Computed properties of SnC7 (P-6m2)

SnC7 was modelled from SiC7 (P-6m2; itself made from C by substitution) by replacing Si by Sn.

PBE+D3(BJ): plane-wave DFT (VASP), gave the structure

Computing times, on virtual CPUs of a shared server
Method | k-points | One run
PBE+D3(BJ) (VASP) | 16×16×3 | 1.8 min on 1 CPU
One run is the wall time to compute the 8-atom cell from scratch, at fixed geometry with those k-points, plus any analysis of its bands, orbitals and charges, which differs between methods.

A machine-learned potential finds that this structure, once disturbed, distorts and gains at least 1378 meV per atom. The density of states is a broadened average over interpolated bands, and can be 20% or more from the value at the Fermi level itself. The formation energy's elemental references include diamond-cubic C.

data_SnC7
_symmetry_space_group_name_H-M 'P-6m2'
_symmetry_Int_Tables_number 187
_cell_length_a 2.905
_cell_length_b 2.905
_cell_length_c 13.516
_cell_angle_alpha 90
_cell_angle_beta 90
_cell_angle_gamma 120
loop_
_atom_site_label
_atom_site_fract_x
_atom_site_fract_y
_atom_site_fract_z
C1 0 0 0.2432
C2 0.3333 0.6667 0
C3 0.6667 0.3333 0.2435
C4 0 0 0.5
C5 0.3333 0.6667 0.5
Sn1 0 0 0

Property | PBE+D3(BJ)
Formation energy (eV/atom) | 2.253
Volume per atom (Å³) | 12.34
Density of states at E_F (states/eV per atom) | 0.10

It has no band gap in PBE+D3(BJ), and the states at the Fermi level are mainly C p. The tight-binding model GFN1-xTB disagrees on the volume per atom, giving 10.98 Å³.

In PBE+D3(BJ) it is unstable against its elements.